Ti4MnBi2 (I4/mcm)

The starting structure is Materials Project mp-569743.

VASP relaxed the atoms and the lattice in PBE, with PBE PAW potentials (Ti_pv, Mn_pv, Bi), a 520 eV cutoff, Gaussian smearing of 0.1 eV and 6×6×6 k-points along the computed cell's own vectors. The spins are collinear and spin–orbit coupling is left out, so no moment has an orbital part. An atom's moment is the part within a sphere round it, so the atoms' moments needn't add up to the cell's. In a test, such moments on V to Ni lay typically 0.2 to 0.4 μB from measured ordered moments. In a test, a search of spin orders like the one below ended with antiparallel spins for three in four known antiferromagnets, and with parallel ones for seven in eight ferromagnets.

Computing times, on virtual CPUs of a shared server
Method | k-points | Work | Runs | Total CPU time
PBE (VASP) | 6×6×6 | 1 cell of 14 atoms, relaxed | 6 | 11 h
A total includes any relaxation, mostly from another method's geometry, and further runs for band edges, spin states, other properties or references, whose cells and meshes can differ.

The PBE formation energy is against the pure elements, each relaxed by the same method, and has no fitted corrections. In a test on known compounds, such values lay typically 0.05 eV per atom from measured enthalpies, and over 0.18 in one case of ten. It doesn't show whether the crystal is stable against other compounds.

The crystal is tetragonal, I4/mcm (No. 140), with a = 10.541 Å, c = 5.030 Å. These and the sites are of the conventional cell, and the computed one has 14 atoms.

Element | Site | Position | Spin moment in PBE (μB)
Ti | 16k | 0.1914, 0.0798, 0 | −0.04
Mn | 4a | 0, 0, 1/4 | 0.79
Bi | 8h | 0.1389, 0.3611, 0 | 0.00

Net spin moment of the 14-atom cell: PBE gives 1.23 μB
Formation energy: PBE gives −0.272 eV/atom
Volume: PBE gives 19.96 Å³ per atom

In PBE the state given has parallel spins, and no gap or one of under 0.1 eV. Its spins started with sizes of 4 μB on Mn. The crystal was first relaxed from a start with parallel spins, and two other patterns of signs were then tried at that geometry. The first state is the one given. The nearest other had antiparallel spins that cancel, and lay within 1 meV per atom of Mn of it, above or below. So small a difference leaves the true order open. The relaxation kept the symmetry of the atoms and their starting spins. Any distortions of under 0.02 Å were then averaged out.

The measured lattice constant a is 10.491 Å (Richter et al., 1997; one of 2 reports), while PBE gives 10.541 Å. The measured lattice constant c is 4.978 Å (Richter et al., 1997; one of 2 reports), while PBE gives 5.030 Å.